Relaxed structures: Ta4Pt5Pd

A uniaxial stress strained Ta4Pt5Pd along [100]. Positive strain is tensile. The atoms and the rest of the lattice relaxed, so that the only stress is the imposed one.

Ta4Pt5Pd (P4/mmm), relaxed in PBEsol+SOC (our DFT code):
{"group": "P4/mmm", "cell": {"a": 2.795, "c": 20.063}, "sites": [["Pd", "1a", 0, 0, 0], ["Pt", "1d", 0.5, 0.5, 0.5], ["Pt", "2h", 0.5, 0.5, 0.1004], ["Pt", "2h", 0.5, 0.5, 0.2973], ["Ta", "2g", 0, 0, 0.1962], ["Ta", "2g", 0, 0, 0.3988]]}

Ta4Pt5Pd (P4/mmm), relaxed in r2SCAN+rVV10 (our DFT code):
{"group": "P4/mmm", "cell": {"a": 2.799, "c": 20.164}, "sites": [["Pd", "1a", 0, 0, 0], ["Pt", "1d", 0.5, 0.5, 0.5], ["Pt", "2h", 0.5, 0.5, 0.1008], ["Pt", "2h", 0.5, 0.5, 0.2973], ["Ta", "2g", 0, 0, 0.1964], ["Ta", "2g", 0, 0, 0.3988]]}

Ta4Pt5Pd (P4/mmm), +1.5% uniaxial strain along [100], relaxed in r2SCAN (our DFT code):
{"group": "Pmmm", "cell": {"a": 2.802, "b": 2.851, "c": 20.115}, "sites": [["Pd", "1a", 0, 0, 0], ["Pt", "1h", 0.5, 0.5, 0.5], ["Pt", "2t", 0.5, 0.5, 0.1011], ["Pt", "2t", 0.5, 0.5, 0.2973], ["Ta", "2q", 0, 0, 0.1963], ["Ta", "2q", 0, 0, 0.3988]]}

Ta4Pt5Pd (P4/mmm), +1.5% uniaxial strain along [100], relaxed in PBEsol (VASP):
{"group": "Pmmm", "cell": {"a": 2.789, "b": 2.837, "c": 19.974}, "sites": [["Pd", "1a", 0, 0, 0], ["Pt", "1h", 0.5, 0.5, 0.5], ["Pt", "2t", 0.5, 0.5, 0.1002], ["Pt", "2t", 0.5, 0.5, 0.2972], ["Ta", "2q", 0, 0, 0.1959], ["Ta", "2q", 0, 0, 0.3987]]}

Ta4Pt5Pd (P4/mmm), +1.5% uniaxial strain along [100], relaxed in r2SCAN+rVV10 (our DFT code):
{"group": "Pmmm", "cell": {"a": 2.792, "b": 2.841, "c": 20.046}, "sites": [["Pd", "1a", 0, 0, 0], ["Pt", "1h", 0.5, 0.5, 0.5], ["Pt", "2t", 0.5, 0.5, 0.1006], ["Pt", "2t", 0.5, 0.5, 0.2972], ["Ta", "2q", 0, 0, 0.1961], ["Ta", "2q", 0, 0, 0.3988]]}

Ta4Pt5Pd (P4/mmm), +1.5% uniaxial strain along [100], relaxed in HSE06 (our DFT code):
{"group": "Pmmm", "cell": {"a": 2.797, "b": 2.845, "c": 20.106}, "sites": [["Pd", "1a", 0, 0, 0], ["Pt", "1h", 0.5, 0.5, 0.5], ["Pt", "2t", 0.5, 0.5, 0.1009], ["Pt", "2t", 0.5, 0.5, 0.2971], ["Ta", "2q", 0, 0, 0.1953], ["Ta", "2q", 0, 0, 0.3984]]}

Ta4Pt5Pd (P4/mmm), +3% uniaxial strain along [100], relaxed in r2SCAN (our DFT code):
{"group": "Pmmm", "cell": {"a": 2.794, "b": 2.894, "c": 19.991}, "sites": [["Pd", "1a", 0, 0, 0], ["Pt", "1h", 0.5, 0.5, 0.5], ["Pt", "2t", 0.5, 0.5, 0.1009], ["Pt", "2t", 0.5, 0.5, 0.2972], ["Ta", "2q", 0, 0, 0.1961], ["Ta", "2q", 0, 0, 0.3988]]}

Ta4Pt5Pd (P4/mmm), +3% uniaxial strain along [100], relaxed in PBEsol (VASP):
{"group": "Pmmm", "cell": {"a": 2.782, "b": 2.879, "c": 19.846}, "sites": [["Pd", "1a", 0, 0, 0], ["Pt", "1h", 0.5, 0.5, 0.5], ["Pt", "2t", 0.5, 0.5, 0.1001], ["Pt", "2t", 0.5, 0.5, 0.2971], ["Ta", "2q", 0, 0, 0.1957], ["Ta", "2q", 0, 0, 0.3987]]}

Ta4Pt5Pd (P4/mmm), +3% uniaxial strain along [100], relaxed in r2SCAN+rVV10 (our DFT code):
{"group": "Pmmm", "cell": {"a": 2.785, "b": 2.883, "c": 19.922}, "sites": [["Pd", "1a", 0, 0, 0], ["Pt", "1h", 0.5, 0.5, 0.5], ["Pt", "2t", 0.5, 0.5, 0.1005], ["Pt", "2t", 0.5, 0.5, 0.297], ["Ta", "2q", 0, 0, 0.1959], ["Ta", "2q", 0, 0, 0.3987]]}

Ta4Pt5Pd (P4/mmm), +3% uniaxial strain along [100], relaxed in HSE06 (our DFT code):
{"group": "Pmmm", "cell": {"a": 2.793, "b": 2.887, "c": 19.982}, "sites": [["Pd", "1a", 0, 0, 0], ["Pt", "1h", 0.5, 0.5, 0.5], ["Pt", "2t", 0.5, 0.5, 0.1008], ["Pt", "2t", 0.5, 0.5, 0.297], ["Ta", "2q", 0, 0, 0.1951], ["Ta", "2q", 0, 0, 0.3984]]}

Ta4Pt5Pd (P4/mmm), +4.5% uniaxial strain along [100], relaxed in r2SCAN (our DFT code):
{"group": "Pmmm", "cell": {"a": 2.787, "b": 2.936, "c": 19.853}, "sites": [["Pd", "1a", 0, 0, 0], ["Pt", "1h", 0.5, 0.5, 0.5], ["Pt", "2t", 0.5, 0.5, 0.1008], ["Pt", "2t", 0.5, 0.5, 0.2971], ["Ta", "2q", 0, 0, 0.1957], ["Ta", "2q", 0, 0, 0.3986]]}

Ta4Pt5Pd (P4/mmm), +4.5% uniaxial strain along [100], relaxed in PBEsol (VASP):
{"group": "Pmmm", "cell": {"a": 2.776, "b": 2.921, "c": 19.708}, "sites": [["Pd", "1a", 0, 0, 0], ["Pt", "1h", 0.5, 0.5, 0.5], ["Pt", "2t", 0.5, 0.5, 0.0999], ["Pt", "2t", 0.5, 0.5, 0.297], ["Ta", "2q", 0, 0, 0.1953], ["Ta", "2q", 0, 0, 0.3985]]}

Ta4Pt5Pd (P4/mmm), +4.5% uniaxial strain along [100], relaxed in PBEsol+SOC (our DFT code):
{"group": "Pmmm", "cell": {"a": 2.775, "b": 2.921, "c": 19.685}, "sites": [["Pd", "1a", 0, 0, 0], ["Pt", "1h", 0.5, 0.5, 0.5], ["Pt", "2t", 0.5, 0.5, 0.0999], ["Pt", "2t", 0.5, 0.5, 0.2971], ["Ta", "2q", 0, 0, 0.1954], ["Ta", "2q", 0, 0, 0.3986]]}

Ta4Pt5Pd (P4/mmm), +4.5% uniaxial strain along [100], relaxed in r2SCAN+rVV10 (our DFT code):
{"group": "Pmmm", "cell": {"a": 2.779, "b": 2.925, "c": 19.783}, "sites": [["Pd", "1a", 0, 0, 0], ["Pt", "1h", 0.5, 0.5, 0.5], ["Pt", "2t", 0.5, 0.5, 0.1003], ["Pt", "2t", 0.5, 0.5, 0.297], ["Ta", "2q", 0, 0, 0.1955], ["Ta", "2q", 0, 0, 0.3986]]}

Ta4Pt5Pd (P4/mmm), +4.5% uniaxial strain along [100], relaxed in HSE06 (our DFT code):
{"group": "Pmmm", "cell": {"a": 2.789, "b": 2.929, "c": 19.838}, "sites": [["Pd", "1a", 0, 0, 0], ["Pt", "1h", 0.5, 0.5, 0.5], ["Pt", "2t", 0.5, 0.5, 0.1006], ["Pt", "2t", 0.5, 0.5, 0.2967], ["Ta", "2q", 0, 0, 0.1949], ["Ta", "2q", 0, 0, 0.3982]]}

Ta4Pt5Pd (P4/mmm), +4.5% uniaxial strain along [100], other dimensions held, relaxed in r2SCAN (our DFT code):
{"group": "Pmmm", "cell": {"a": 2.809, "b": 2.936, "c": 20.231}, "sites": [["Pd", "1a", 0, 0, 0], ["Pt", "1h", 0.5, 0.5, 0.5], ["Pt", "2t", 0.5, 0.5, 0.1023], ["Pt", "2t", 0.5, 0.5, 0.2976], ["Ta", "2q", 0, 0, 0.1966], ["Ta", "2q", 0, 0, 0.399]]}

Ta4Pt5Pd (P4/mmm), +4.5% uniaxial strain along [100], other dimensions held, relaxed in PBEsol (VASP):
{"group": "Pmmm", "cell": {"a": 2.795, "b": 2.921, "c": 20.093}, "sites": [["Pd", "1a", 0, 0, 0], ["Pt", "1h", 0.5, 0.5, 0.5], ["Pt", "2t", 0.5, 0.5, 0.1012], ["Pt", "2t", 0.5, 0.5, 0.2974], ["Ta", "2q", 0, 0, 0.1961], ["Ta", "2q", 0, 0, 0.3988]]}

Ta4Pt5Pd (P4/mmm), +4.5% uniaxial strain along [100], other dimensions held, relaxed in r2SCAN+rVV10 (our DFT code):
{"group": "Pmmm", "cell": {"a": 2.799, "b": 2.925, "c": 20.163}, "sites": [["Pd", "1a", 0, 0, 0], ["Pt", "1h", 0.5, 0.5, 0.5], ["Pt", "2t", 0.5, 0.5, 0.1017], ["Pt", "2t", 0.5, 0.5, 0.2975], ["Ta", "2q", 0, 0, 0.1964], ["Ta", "2q", 0, 0, 0.3989]]}

Ta4Pt5Pd (P4/mmm), +4.5% uniaxial strain along [100], other dimensions held, relaxed in HSE06 (our DFT code):
{"group": "Pmmm", "cell": {"a": 2.803, "b": 2.929, "c": 20.207}, "sites": [["Pd", "1a", 0, 0, 0], ["Pt", "1h", 0.5, 0.5, 0.5], ["Pt", "2t", 0.5, 0.5, 0.1022], ["Pt", "2t", 0.5, 0.5, 0.2975], ["Ta", "2q", 0, 0, 0.1958], ["Ta", "2q", 0, 0, 0.3986]]}
